Relaxed structures from a DFT study of P on O's site in Y3Al5O12 (Ia-3d)

They can include metastable forms and reference structures, such as a clean host or a free molecule. Learned potentials proposed many of the starting structures, and made any amorphous part.

A periodic cell (Al40O95PY24, charge -1), relaxed in r2SCAN:
160
Lattice="0 0 -12.0104 0 12.0104 0 12.0104 0 0" pbc="T T T"
Y 3.049 1.503 -11.98
Al 3.003 4.508 -12.001
Al 0.007 5.993 -12.008
Al 6.009 6.002 -11.999
Y 3.005 7.499 -11.987
Al 9.013 7.497 -12.005
Al 3.032 10.489 -11.969
Y 9.003 10.498 -12.005
Al 6.018 11.993 -12.002
Al 12.003 11.99 -11.969
O 5.41 1.781 -11.64
O 6.604 4.22 -11.631
O 0.603 7.78 -11.632
O 11.367 10.205 -11.583
O 7.791 0.365 -11.403
O 4.22 5.636 -11.394
O 10.226 6.362 -11.405
O 1.811 11.631 -11.391
O 9.598 2.632 -10.815
O 2.398 3.373 -10.793
O 8.399 8.619 -10.791
O 3.63 9.347 -10.771
Y 0 2.998 -10.539
Al 5.997 3.003 -10.505
Y 6.002 8.994 -10.494
Al 12.001 8.982 -10.497
O 11.63 0.619 -10.241
O 0.372 5.398 -10.223
O 6.37 6.605 -10.217
O 5.638 11.399 -10.211
O 3.376 1.209 -9.611
O 8.62 4.784 -9.628
O 2.632 7.207 -9.606
O 9.342 10.78 -9.628
O 7.201 2.393 -9.375
O 4.778 3.603 -9.377
O 10.779 8.377 -9.379
O 1.222 9.577 -9.383
Al 10.476 12.008 -9.065
Al 2.988 2.992 -8.993
Al 8.991 2.997 -9.026
Al 1.499 5.995 -9.007
Y 4.502 5.999 -9.002
Al 7.495 5.992 -9.007
Y 10.496 5.989 -9.022
Al 3.012 8.991 -8.991
Al 8.993 8.989 -9.01
Y 1.51 11.982 -9.044
Al 4.493 11.998 -8.998
Y 7.486 12.004 -9.003
O 1.196 2.425 -8.672
O 10.775 3.635 -8.691
O 4.793 8.373 -8.629
O 7.206 9.596 -8.632
O 9.349 1.206 -8.454
O 2.635 4.791 -8.401
O 8.629 7.2 -8.403
O 3.389 10.757 -8.427
O 11.602 11.347 -7.89
O 5.614 0.607 -7.789
O 6.367 5.391 -7.79
O 0.361 6.614 -7.803
Al 11.985 3.031 -7.551
Y 5.971 2.983 -7.501
Y 0.003 8.966 -7.524
Al 5.989 9.002 -7.495
O 3.577 2.617 -7.223
O 8.388 3.365 -7.238
O 2.41 8.627 -7.217
O 9.581 9.353 -7.238
O 1.825 0.349 -6.847
O 10.213 5.629 -6.612
O 4.229 6.385 -6.604
O 7.747 11.638 -6.638
O 11.277 1.821 -6.515
O 0.583 4.246 -6.411
O 6.609 7.792 -6.37
O 5.38 10.216 -6.367
Al 11.911 11.969 -6.2
Al 2.91 1.486 -5.977
Y 8.998 1.488 -6.011
Y 3.015 4.505 -6.01
Al 8.971 4.509 -6.033
Al 0 6.038 -6.018
Al 6.001 6.008 -6.002
Al 3.013 7.51 -5.995
Y 9.005 7.506 -6.002
Y 2.943 10.528 -5.972
Al 8.952 10.492 -6.045
Al 5.969 12.008 -6.008
O 0.608 10.167 -5.73
O 6.581 1.783 -5.631
O 5.406 4.224 -5.636
O 11.391 7.8 -5.641
O 10.173 11.613 -5.51
O 4.174 0.355 -5.391
O 7.782 5.646 -5.405
O 1.784 6.384 -5.404
O 2.589 2.752 -4.789
O 9.551 3.398 -4.792
O 3.612 8.63 -4.773
O 8.386 9.376 -4.798
Al 5.99 3.004 -4.5
Y 11.846 3.198 -4.534
Al 0.006 9.029 -4.514
Y 6.005 9.007 -4.495
P 0.643 0.795 -4.287
O 11.63 5.491 -4.216
O 5.638 6.618 -4.207
O 6.388 11.406 -4.228
O 8.647 1.212 -3.612
O 3.385 4.827 -3.568
O 9.374 7.237 -3.614
O 2.745 10.722 -3.461
O 7.209 3.618 -3.371
O 1.217 8.416 -3.365
O 10.798 9.614 -3.373
O 4.815 2.393 -3.338
Y 4.552 0.003 -2.997
Y 10.543 0.023 -2.953
Al 3.014 3.014 -2.992
Al 8.974 3.012 -2.99
Y 1.512 6.01 -2.999
Al 4.516 6.021 -2.979
Y 7.506 6.017 -3.001
Al 10.5 6.042 -2.982
Al 3.044 8.979 -2.964
Al 9.017 9.017 -3.009
Al 7.526 12.001 -3.01
O 1.214 3.64 -2.651
Al 1.66 11.873 -2.679
O 10.712 2.486 -2.582
O 7.248 8.386 -2.626
O 4.845 9.571 -2.613
O 9.361 4.823 -2.394
O 3.378 7.223 -2.365
O 8.634 10.778 -2.394
O 2.775 1.181 -2.217
O 6.401 0.584 -1.779
O 5.651 5.41 -1.775
O 11.645 6.609 -1.772
O 0.379 11.289 -1.636
Al 0.011 2.989 -1.53
Y 6.001 3.006 -1.496
Al 6.047 8.987 -1.483
Y 12.003 8.992 -1.484
O 8.362 2.637 -1.21
O 3.623 3.398 -1.202
O 9.621 8.628 -1.21
O 2.415 9.358 -1.169
O 10.216 0.365 -0.596
O 1.792 5.64 -0.596
O 7.796 6.37 -0.594
O 4.256 11.596 -0.563
O 0.603 1.768 -0.39
O 11.424 4.214 -0.377
O 5.415 7.784 -0.357
O 6.639 10.204 -0.347
Al 8.992 1.499 -0.012
Y 9.011 4.499 -0.008

A periodic cell (Al40O95PY24, charge +1), relaxed in r2SCAN:
160
Lattice="0 0 -12.0104 0 12.0104 0 12.0104 0 0" pbc="T T T"
Al 2.991 4.51 -11.975
Y 9.002 4.503 -12.009
Al 0 5.992 -12.003
Al 5.999 5.998 -12.005
Y 3.003 7.494 -11.992
Al 3.045 10.478 -11.979
Y 9.011 10.498 -11.998
Al 6.028 11.986 -12
Al 11.998 12.004 -11.989
Y 3.07 1.492 -11.933
O 5.406 1.774 -11.634
O 6.594 4.214 -11.636
O 0.605 7.779 -11.632
O 11.397 10.217 -11.615
O 7.799 0.362 -11.402
O 4.213 5.634 -11.382
O 10.221 6.366 -11.408
O 1.813 11.629 -11.429
O 9.61 2.633 -10.808
O 2.396 3.365 -10.776
O 8.408 8.625 -10.788
O 3.632 9.344 -10.774
Y -0.001 3 -10.53
Al 5.999 2.998 -10.501
Al 0.001 8.994 -10.504
Y 6.016 8.989 -10.498
O 11.642 0.616 -10.247
O 0.376 5.396 -10.224
O 6.374 6.604 -10.219
O 5.649 11.394 -10.213
O 3.38 1.205 -9.573
O 8.627 4.794 -9.62
O 2.637 7.209 -9.607
O 9.364 10.793 -9.629
O 7.216 2.397 -9.379
O 4.778 3.588 -9.36
O 10.793 8.396 -9.375
O 1.229 9.596 -9.384
Al 10.489 0.013 -9.059
Y 1.516 11.961 -9.074
Al 2.986 3.006 -8.994
Al 9.005 3.007 -9.027
Al 1.501 6.002 -9.007
Y 4.508 5.999 -9.008
Al 7.503 6.008 -9.002
Y 10.502 6.003 -9.025
Al 3.021 8.986 -8.997
Al 9.009 9.005 -9.003
Al 4.516 11.985 -8.995
Y 7.504 12.006 -9.007
O 10.792 3.641 -8.671
O 1.212 2.418 -8.647
O 4.803 8.371 -8.621
O 7.226 9.608 -8.63
O 9.368 1.22 -8.431
O 2.631 4.791 -8.386
O 8.639 7.216 -8.388
O 3.402 10.752 -8.417
O 11.616 11.387 -7.867
O 5.633 0.602 -7.779
O 6.373 5.396 -7.785
O 0.365 6.62 -7.8
Y 6.011 3 -7.508
Al 0.001 3.051 -7.536
Y 0.002 8.998 -7.521
Al 6.013 9 -7.498
O 3.582 2.664 -7.159
O 8.386 3.372 -7.239
O 2.402 8.626 -7.214
O 9.625 9.39 -7.22
O 1.835 0.315 -6.842
O 10.222 5.627 -6.594
O 4.199 6.351 -6.604
O 7.818 11.651 -6.603
O 11.317 1.858 -6.455
O 0.621 4.252 -6.373
O 6.604 7.785 -6.362
O 5.414 10.216 -6.367
Al 11.994 0.006 -6.199
Al 3.016 1.393 -6.121
Y 9 1.51 -6.024
Y 3.001 4.535 -6.016
Al 8.951 4.53 -6.04
Al 5.999 6.004 -6.001
Al 0.004 6.064 -6.025
Al 3.006 7.503 -5.997
Y 9.007 7.527 -6.002
Y 2.992 10.476 -5.989
Al 9.043 10.526 -5.998
Al 6.016 11.996 -6.007
O 0.614 10.234 -5.67
O 6.594 1.783 -5.63
O 5.384 4.216 -5.638
O 11.411 7.82 -5.644
O 4.209 0.328 -5.409
O 7.772 5.656 -5.399
O 1.785 6.38 -5.392
O 10.281 11.672 -5.399
O 9.501 3.412 -4.787
O 3.62 8.623 -4.785
O 8.422 9.4 -4.79
O 2.133 2.209 -4.74
Al 5.972 2.996 -4.505
Y 11.71 3.287 -4.532
Al 0.019 9.032 -4.506
Y 6.019 8.998 -4.498
P 0.906 1 -4.305
O 11.612 5.509 -4.212
O 5.61 6.586 -4.215
O 6.401 11.399 -4.22
O 8.646 1.218 -3.612
O 3.335 4.707 -3.647
O 9.367 7.245 -3.614
O 2.744 10.718 -3.476
O 4.727 2.397 -3.399
O 7.173 3.597 -3.359
O 1.222 8.403 -3.365
O 10.813 9.636 -3.374
Al 7.529 -0.001 -3.005
Y 10.512 0.04 -2.964
Al 8.937 3.011 -2.974
Al 4.483 5.943 -3.018
Y 1.488 6.003 -2.987
Y 7.485 6.021 -2.997
Al 10.479 6.056 -2.969
Al 3.047 8.954 -2.976
Al 9.025 9.021 -3.009
Y 4.577 11.978 -2.994
Al 2.992 2.975 -2.87
O 1.198 3.603 -2.669
O 10.702 2.455 -2.607
O 7.25 8.4 -2.636
O 4.836 9.557 -2.621
Al 1.717 11.853 -2.63
O 9.353 4.814 -2.405
O 3.363 7.165 -2.406
O 8.679 10.816 -2.399
O 2.793 1.176 -2.186
O 6.396 0.599 -1.787
O 5.618 5.38 -1.788
O 11.64 6.613 -1.771
O 0.338 11.327 -1.729
Y 5.988 3.005 -1.487
Al 12 2.977 -1.526
Al 6.042 8.978 -1.487
Y 12.001 8.98 -1.487
O 8.356 2.639 -1.204
O 3.613 3.396 -1.174
O 9.621 8.633 -1.216
O 2.417 9.36 -1.189
O 10.218 0.376 -0.616
O 1.784 5.628 -0.601
O 7.785 6.372 -0.606
O 4.267 11.589 -0.571
O 0.605 1.765 -0.398
O 11.415 4.208 -0.383
O 5.405 7.776 -0.363
O 6.646 10.201 -0.363
Al 8.994 1.504 -0.006
Al 9.005 7.5 0.001

A periodic cell (Al40O95PY24, charge +3), relaxed in r2SCAN:
160
Lattice="0 0 -12.0104 0 12.0104 0 12.0104 0 0" pbc="T T T"
Al 8.989 1.504 -11.986
Y 8.994 4.517 -11.986
Al -0.001 6.015 -11.993
Y 3.002 7.508 -11.97
Y 8.963 10.488 -11.998
Al 2.99 4.544 -11.926
Al 11.86 11.895 -11.894
Y 3.276 1.547 -11.796
O 0.622 7.789 -11.651
O 5.48 1.787 -11.602
O 6.62 4.23 -11.632
O 11.354 10.17 -11.572
O 1.795 11.712 -11.533
O 7.785 0.362 -11.396
O 4.217 5.67 -11.36
O 10.227 6.376 -11.412
O 9.631 2.634 -10.786
O 2.373 3.365 -10.759
O 8.405 8.628 -10.792
O 3.585 9.38 -10.81
Al 6.048 3.03 -10.475
Y 12.001 3.011 -10.488
Y 6.018 8.998 -10.518
Al 12.008 8.956 -10.488
O 11.649 0.63 -10.239
O 0.373 5.394 -10.215
O 6.391 6.616 -10.229
O 5.655 11.389 -10.218
O 8.654 4.793 -9.6
O 2.625 7.219 -9.622
O 9.377 10.796 -9.623
O 3.4 1.211 -9.529
O 7.25 2.406 -9.359
O 4.786 3.585 -9.361
O 10.798 8.367 -9.359
O 1.22 9.614 -9.393
Y 1.521 11.967 -9.061
Al 10.496 0.007 -9.034
Al 2.993 3.027 -8.963
Al 9.026 3.006 -8.998
Al 1.506 6.005 -9.001
Y 4.522 6.031 -9.019
Al 7.514 6.012 -9.003
Y 10.509 6.009 -8.997
Al 3.011 8.989 -9.031
Al 9.012 9.003 -9.003
Al 4.545 11.98 -8.988
Y 7.52 12.007 -9.006
O 4.801 8.387 -8.655
O 1.229 2.393 -8.632
O 10.83 3.599 -8.621
O 7.235 9.61 -8.642
O 9.399 1.221 -8.389
O 2.65 4.805 -8.383
O 8.643 7.219 -8.38
O 3.399 10.762 -8.438
O 11.638 11.397 -7.857
O 5.661 0.617 -7.79
O 6.37 5.408 -7.79
O 0.384 6.602 -7.777
Al 0.041 3.001 -7.487
Y 6.045 3.014 -7.497
Y 0.002 8.974 -7.516
Al 6.023 8.992 -7.524
O 8.41 3.377 -7.218
O 2.407 8.62 -7.241
O 9.636 9.388 -7.216
O 3.575 2.695 -7.138
O 1.834 0.303 -6.793
O 10.244 5.626 -6.59
O 4.204 6.402 -6.587
O 7.822 11.649 -6.591
O 6.609 7.794 -6.364
O 5.415 10.211 -6.398
O 11.45 1.799 -6.316
O 0.674 4.217 -6.34
Al 11.997 11.963 -6.159
Al 3.047 1.395 -6.138
Y 3.054 10.489 -6.127
Y 8.994 1.508 -6.01
Al 8.984 4.527 -6.016
Y 3.056 4.585 -6.027
Al 0.013 6.046 -6.01
Al 6.017 6.02 -6.001
Al 2.985 7.537 -5.982
Y 9.01 7.519 -6.006
Al 9.04 10.518 -5.998
Al 6.036 12.007 -6.013
O 0.603 10.212 -5.696
O 6.624 1.798 -5.625
O 5.389 4.234 -5.63
O 11.418 7.795 -5.619
O 4.276 0.358 -5.472
O 7.785 5.65 -5.392
O 1.796 6.388 -5.36
O 10.279 11.662 -5.384
O 9.578 3.393 -4.789
O 3.538 8.713 -4.757
O 8.412 9.396 -4.788
O 2.104 1.963 -4.668
Al 5.993 3.008 -4.506
Y 11.826 3.214 -4.525
Al 0.021 9.031 -4.513
Y 6.019 9.028 -4.522
P 1.278 0.564 -4.159
O 11.623 5.429 -4.208
O 5.6 6.603 -4.218
O 6.352 11.4 -4.21
O 2.368 11.415 -3.939
O 8.643 1.202 -3.608
O 3.337 4.702 -3.63
O 9.357 7.237 -3.602
O 4.74 2.423 -3.389
O 7.207 3.599 -3.367
O 1.24 8.438 -3.365
O 10.804 9.625 -3.381
Y 4.477 0.026 -3.008
Al 7.484 0.007 -3.008
Al 8.969 2.994 -2.997
Al 4.508 5.925 -3.015
Y 1.48 5.995 -2.98
Y 7.493 6.019 -3.002
Al 10.481 6.04 -2.985
Al 8.991 9.007 -3.006
Y 10.456 11.934 -2.997
Al 3.033 8.814 -2.949
Al 3.083 3.057 -2.769
O 10.786 2.376 -2.682
O 1.227 3.579 -2.658
O 7.184 8.432 -2.651
O 4.706 9.638 -2.661
O 9.387 4.782 -2.402
O 3.369 7.122 -2.393
O 8.637 10.808 -2.405
O 2.877 1.322 -2.035
Al 1.283 0.685 -1.883
O 6.356 0.625 -1.799
O 5.641 5.38 -1.789
O 11.646 6.607 -1.789
O 0.246 11.332 -1.664
Y 6.057 3.013 -1.483
Al 11.937 3.086 -1.548
Al 5.963 9.024 -1.519
Y 11.989 8.999 -1.493
O 2.425 9.392 -1.269
O 8.411 2.635 -1.207
O 9.606 8.641 -1.228
O 3.702 3.468 -1.098
O 10.185 0.354 -0.569
O 0.588 1.73 -0.589
O 1.776 5.623 -0.595
O 7.791 6.381 -0.621
O 4.279 11.612 -0.568
O 11.403 4.215 -0.351
O 5.376 7.798 -0.392
O 6.622 10.215 -0.392
Al 6.008 6.018 -0.002
Al 9.007 7.506 -0.006
Al 3.024 10.513 -0.028
Al 6.04 11.982 0

A periodic cell (Al40O95PY24, atomic moments summing to 0.7 μB), relaxed in r2SCAN:
160
Lattice="0 0 -12.0104 0 12.0104 0 12.0104 0 0" pbc="T T T"
Y 3.058 1.505 -11.969
Al 3.004 4.508 -12.001
Al 0.008 5.994 -12.002
Al 6.008 6.002 -12.001
Y 3.008 7.499 -11.991
Al 9.014 7.5 -12.005
Al 3.041 10.49 -11.967
Y 9.006 10.498 -11.99
Al 6.023 11.993 -11.999
Al 12.005 11.996 -11.967
O 5.41 1.782 -11.638
O 6.608 4.22 -11.634
O 0.609 7.782 -11.628
O 11.382 10.212 -11.589
O 7.796 0.365 -11.398
O 4.221 5.635 -11.395
O 10.228 6.366 -11.403
O 1.815 11.635 -11.399
O 9.61 2.633 -10.807
O 2.404 3.372 -10.791
O 8.407 8.622 -10.787
O 3.634 9.35 -10.769
Y 0.006 3.004 -10.532
Al 6.008 3.003 -10.506
Al 0.001 8.99 -10.495
Y 6.013 8.994 -10.494
O 11.641 0.622 -10.238
O 0.379 5.398 -10.22
O 6.374 6.605 -10.215
O 5.645 11.398 -10.211
O 3.385 1.21 -9.599
O 8.63 4.79 -9.62
O 2.64 7.21 -9.606
O 9.358 10.787 -9.625
O 7.217 2.396 -9.376
O 4.79 3.605 -9.377
O 10.791 8.386 -9.374
O 1.231 9.592 -9.379
Al 10.486 0.005 -9.06
Al 3.002 3.004 -9.001
Al 9.005 3.002 -9.022
Al 1.507 5.998 -9.003
Y 4.505 5.995 -8.997
Al 7.503 5.999 -9.002
Y 10.506 5.995 -9.02
Al 3.019 8.991 -8.992
Al 9.005 8.997 -9.003
Y 1.52 11.989 -9.047
Al 4.509 11.997 -8.996
Y 7.499 12.006 -9.003
O 1.215 2.418 -8.657
O 10.791 3.634 -8.678
O 4.801 8.38 -8.623
O 7.221 9.603 -8.629
O 9.365 1.213 -8.435
O 2.637 4.788 -8.391
O 8.638 7.208 -8.395
O 3.39 10.768 -8.411
O 11.621 11.369 -7.882
O 5.632 0.604 -7.784
O 6.376 5.392 -7.785
O 0.369 6.621 -7.801
Y 5.998 2.996 -7.505
Al 12.007 3.038 -7.542
Y 0.009 8.979 -7.52
Al 6.006 9.002 -7.495
O 3.612 2.639 -7.221
O 8.399 3.368 -7.234
O 2.413 8.627 -7.214
O 9.608 9.371 -7.228
O 1.825 0.361 -6.786
O 10.222 5.632 -6.602
O 4.22 6.362 -6.6
O 7.788 11.645 -6.62
O 11.316 1.834 -6.478
O 0.597 4.255 -6.396
O 6.613 7.788 -6.366
O 5.4 10.218 -6.366
Al 11.954 11.985 -6.206
Al 2.997 1.476 -6.04
Y 9.01 1.499 -6.011
Y 3.003 4.494 -5.992
Al 8.972 4.518 -6.03
Al 6.001 6.004 -5.999
Al 0.007 6.054 -6.021
Al 3.016 7.502 -5.996
Y 9.009 7.514 -6.002
Y 2.978 10.506 -5.985
Al 9 10.507 -6.021
Al 6.001 12.004 -6.008
O 0.616 10.199 -5.707
O 6.602 1.784 -5.631
O 5.401 4.215 -5.633
O 11.405 7.812 -5.638
O 10.228 11.64 -5.458
O 4.203 0.348 -5.401
O 7.783 5.648 -5.399
O 1.789 6.379 -5.397
O 2.448 2.607 -4.785
O 9.546 3.404 -4.785
O 3.619 8.628 -4.78
O 8.408 9.387 -4.792
Al 5.996 2.999 -4.501
Y 11.805 3.251 -4.529
Al 0.015 9.035 -4.508
Y 6.015 9.001 -4.497
P 0.664 0.832 -4.244
O 11.627 5.501 -4.212
O 5.633 6.607 -4.209
O 6.397 11.403 -4.224
O 8.65 1.212 -3.604
O 3.371 4.784 -3.606
O 9.376 7.242 -3.61
O 2.744 10.726 -3.483
O 4.791 2.393 -3.363
O 7.204 3.609 -3.364
O 1.221 8.417 -3.361
O 10.807 9.634 -3.37
Al 2.998 2.991 -2.983
Al 8.966 3.013 -2.978
Y 1.508 6.011 -2.989
Al 4.507 5.99 -2.996
Y 7.501 6.017 -2.998
Al 10.496 6.05 -2.973
Al 3.049 8.971 -2.972
Al 9.022 9.017 -3.007
Y 4.566 12.006 -3.001
Al 7.522 12.007 -3.005
Y 10.505 0.02 -2.923
O 1.201 3.633 -2.658
O 10.71 2.47 -2.587
O 7.25 8.396 -2.629
O 4.842 9.572 -2.619
Al 1.692 11.843 -2.635
O 9.365 4.82 -2.395
O 3.377 7.203 -2.382
O 8.652 10.798 -2.391
O 2.773 1.175 -2.223
O 6.397 0.592 -1.78
O 5.641 5.398 -1.78
O 11.646 6.614 -1.768
O 0.358 11.299 -1.661
Al 0.003 2.987 -1.524
Y 5.993 3.009 -1.495
Al 6.044 8.987 -1.485
Y 12.001 8.983 -1.479
O 8.364 2.638 -1.203
O 3.611 3.393 -1.208
O 9.623 8.634 -1.21
O 2.419 9.371 -1.18
O 10.217 0.368 -0.599
O 1.792 5.638 -0.599
O 7.795 6.373 -0.599
O 4.259 11.601 -0.568
O 0.606 1.766 -0.392
O 11.424 4.213 -0.375
O 5.413 7.783 -0.358
O 6.642 10.205 -0.353
Al 8.993 1.504 -0.003
Y 9.012 4.501 -0.001

A periodic cell (Al40O95PY24, charge +2, atomic moments summing to 0.6 μB), relaxed in r2SCAN:
160
Lattice="0 0 -12.0104 0 12.0104 0 12.0104 0 0" pbc="T T T"
Al 8.999 1.498 -12.008
Al 2.995 4.517 -11.963
Y 9.006 4.502 -12.006
Al 0.004 5.988 -12.005
Al 6.004 5.999 -12.004
Y 3.005 7.498 -11.992
Al 9.007 7.494 -12.007
Al 3.05 10.484 -11.968
Y 9.004 10.489 -11.986
Al 6.029 11.986 -11.993
Al 11.994 12.007 -11.989
Y 3.081 1.496 -11.914
O 5.41 1.772 -11.626
O 6.603 4.212 -11.636
O 0.611 7.779 -11.633
O 11.408 10.217 -11.622
O 7.798 0.362 -11.396
O 4.215 5.642 -11.376
O 10.228 6.36 -11.411
O 1.813 11.634 -11.424
O 9.617 2.631 -10.804
O 2.395 3.368 -10.769
O 8.411 8.618 -10.784
O 3.628 9.349 -10.766
Y 0.004 3.001 -10.531
Al 6.005 3 -10.498
Al 0.007 8.995 -10.503
Y 6.019 8.986 -10.495
O 11.644 0.617 -10.249
O 0.378 5.391 -10.227
O 6.377 6.607 -10.218
O 5.643 11.39 -10.207
O 3.379 1.206 -9.561
O 8.633 4.794 -9.618
O 2.636 7.215 -9.602
O 9.361 10.791 -9.633
O 7.221 2.397 -9.375
O 4.782 3.591 -9.362
O 10.799 8.401 -9.371
O 1.23 9.607 -9.38
Al 10.481 0.016 -9.073
Y 1.512 11.972 -9.073
Al 2.99 3.015 -8.997
Al 9.009 3.008 -9.025
Al 1.502 6.004 -9.009
Y 4.512 6.007 -9.01
Al 7.507 6.009 -9.001
Y 10.504 6.007 -9.025
Al 3.015 8.99 -8.992
Al 9.009 9.003 -9.002
Al 4.516 11.985 -8.989
Y 7.502 12.005 -9.009
O 10.799 3.636 -8.665
O 1.22 2.399 -8.637
O 4.796 8.384 -8.614
O 7.229 9.606 -8.626
O 9.37 1.219 -8.423
O 2.631 4.793 -8.385
O 8.644 7.217 -8.383
O 3.381 10.775 -8.388
O 11.613 11.391 -7.882
O 5.631 0.606 -7.775
O 6.375 5.4 -7.783
O 0.368 6.621 -7.799
Al 0.007 3.042 -7.537
Y 6.022 3.014 -7.51
Al 6.015 9 -7.495
Y 12.005 9.004 -7.524
O 3.595 2.677 -7.167
O 8.389 3.377 -7.237
O 2.386 8.636 -7.201
O 9.629 9.396 -7.216
O 1.79 0.338 -6.72
O 10.231 5.629 -6.585
O 4.201 6.36 -6.604
O 7.813 11.65 -6.603
O 11.325 1.849 -6.439
O 0.633 4.241 -6.37
O 6.61 7.786 -6.36
O 5.413 10.215 -6.363
Al 11.917 0.016 -6.227
Al 3.071 1.397 -6.147
Y 8.97 1.517 -6.023
Al 8.953 4.535 -6.041
Y 3.017 4.554 -6.023
Al 6.003 6.008 -5.999
Al 0.011 6.073 -6.029
Al 3.003 7.507 -5.995
Y 9.008 7.526 -6.005
Y 3.014 10.464 -5.986
Al 9.032 10.523 -5.997
Al 6.023 11.993 -6.008
O 6.596 1.788 -5.628
O 5.382 4.219 -5.633
O 11.428 7.834 -5.643
O 0.586 10.3 -5.627
O 4.225 0.328 -5.412
O 7.774 5.656 -5.396
O 1.788 6.38 -5.388
O 10.265 11.683 -5.397
O 9.505 3.409 -4.788
O 3.62 8.624 -4.782
O 8.422 9.397 -4.785
O 2.169 2.178 -4.742
Y 11.696 3.307 -4.554
Al 5.978 3.002 -4.501
Al 0.014 9.046 -4.497
Y 6.021 8.993 -4.494
P 1.032 1.003 -4.319
O 11.616 5.497 -4.217
O 5.613 6.587 -4.211
O 6.403 11.4 -4.218
O 8.645 1.21 -3.612
O 3.335 4.709 -3.634
O 9.37 7.237 -3.611
O 2.747 10.729 -3.498
O 4.734 2.4 -3.39
O 7.184 3.592 -3.355
O 1.223 8.414 -3.365
O 10.801 9.637 -3.366
Al 7.522 -0.001 -3.001
Al 8.948 2.994 -2.98
Al 4.488 5.95 -3.011
Y 1.494 6.016 -2.988
Y 7.49 6.008 -2.995
Al 10.484 6.05 -2.968
Al 3.051 8.957 -2.976
Al 9.016 9.004 -3.001
Y 4.595 11.979 -2.99
Y 10.471 11.99 -2.958
Al 3.027 2.995 -2.836
O 10.765 2.382 -2.661
O 1.205 3.551 -2.701
O 7.247 8.393 -2.632
O 4.834 9.564 -2.619
Al 1.759 11.826 -2.575
O 9.378 4.788 -2.413
O 3.364 7.174 -2.403
O 8.663 10.807 -2.392
O 2.799 1.181 -2.173
O 6.398 0.604 -1.781
O 5.621 5.378 -1.785
O 11.646 6.613 -1.775
O 0.328 11.351 -1.752
Al -0.001 2.964 -1.53
Y 6.007 3.005 -1.477
Al 6.04 8.979 -1.484
Y 11.996 8.969 -1.482
O 8.389 2.63 -1.211
O 3.627 3.399 -1.153
O 9.622 8.629 -1.212
O 2.415 9.387 -1.195
O 10.216 0.366 -0.616
O 1.787 5.622 -0.61
O 7.791 6.365 -0.61
O 4.267 11.593 -0.571
O 0.61 1.76 -0.397
O 11.419 4.198 -0.4
O 5.402 7.777 -0.361
O 6.645 10.202 -0.359
